Relaxed structures: SrPdGe3

In SrPdGe3, a fraction x of the Pd atoms was replaced by Pt. Every composition used one cell of 10 atoms with 2 of these sites, and the atoms and the lattice relaxed.

SrPdGe3 (Fmm2), relaxed in PBEsol (our DFT code):
{"group": "Fmm2", "cell": {"a": 6.295, "b": 6.311, "c": 10.178}, "sites": [["Ge", "4a", 0, 0, 0.5985], ["Ge", "8b", 0.25, 0.25, 0.2456], ["Pd", "4a", 0, 0, 0.3559], ["Sr", "4a", 0, 0, 0.9996]]}

SrPdGe3 (Fmm2), relaxed in LDA (VASP):
{"group": "Fmm2", "cell": {"a": 6.261, "b": 6.282, "c": 10.088}, "sites": [["Ge", "4a", 0, 0, 0.5978], ["Ge", "8b", 0.25, 0.25, 0.2459], ["Pd", "4a", 0, 0, 0.3555], ["Sr", "4a", 0, 0, 0]]}

SrPdGe3 (Fmm2), relaxed in HSE06 (our DFT code):
{"group": "Fmm2", "cell": {"a": 6.31, "b": 6.322, "c": 10.344}, "sites": [["Ge", "4a", 0, 0, 0.4013], ["Ge", "8b", 0.25, 0.25, 0.2546], ["Pd", "4a", 0, 0, 0.6434], ["Sr", "4a", 0, 0, 0.0009]]}

Sr2PdPtGe6 (Amm2), relaxed in LDA (VASP):
{"group": "Amm2", "cell": {"a": 6.277, "b": 6.318, "c": 10.035}, "sites": [["Ge", "2a", 0, 0, 0.4017], ["Ge", "2b", 0.5, 0, 0.902], ["Ge", "8f", 0.2491, 0.2499, 0.7542], ["Pd", "2a", 0, 0, 0.6448], ["Pt", "2b", 0.5, 0, 0.1454], ["Sr", "2a", 0, 0, 0.9999], ["Sr", "2b", 0.5, 0, 0.4991]]}

SrPtGe3 (Fmm2), relaxed in PBEsol (our DFT code):
{"group": "Fmm2", "cell": {"a": 6.322, "b": 6.367, "c": 10.06}, "sites": [["Ge", "4a", 0, 0, 0.5987], ["Ge", "8b", 0.25, 0.25, 0.2455], ["Pt", "4a", 0, 0, 0.3549], ["Sr", "4a", 0, 0, 0.0006]]}

SrPtGe3 (Fmm2), relaxed in LDA (VASP):
{"group": "Fmm2", "cell": {"a": 6.292, "b": 6.337, "c": 10.002}, "sites": [["Ge", "4a", 0, 0, 0.5984], ["Ge", "8b", 0.25, 0.25, 0.2455], ["Pt", "4a", 0, 0, 0.3548], ["Sr", "4a", 0, 0, 0.0009]]}
